Relaxed structures: Sr3Cu2Zn2As4

In Sr3Cu2Zn2As4, every Cu atom was replaced by Li, Ag or Au. Each began in the structure of Sr3Cu2Zn2As4, and the atoms and the lattice relaxed within its symmetry.

Sr3Li2Zn2As4 (P-3m1), relaxed in PBEsol (GPAW):
{"group": "P-3m1", "cell": {"a": 4.335, "c": 15.263}, "sites": [["As", "2d", "1/3", "2/3", 0.3939], ["As", "2d", "1/3", "2/3", 0.8653], ["Li", "2d", "1/3", "2/3", 0.1351], ["Sr", "1a", 0, 0, 0], ["Sr", "2c", 0, 0, 0.2703], ["Zn", "2d", "1/3", "2/3", 0.5616]]}

Sr3Au2Zn2As4 (P-3m1), relaxed in PBEsol (GPAW):
{"group": "P-3m1", "cell": {"a": 4.381, "c": 15.529}, "sites": [["As", "2d", "1/3", "2/3", 0.3964], ["As", "2d", "1/3", "2/3", 0.8629], ["Au", "2d", "1/3", "2/3", 0.1388], ["Sr", "1a", 0, 0, 0], ["Sr", "2c", 0, 0, 0.2751], ["Zn", "2d", "1/3", "2/3", 0.5603]]}
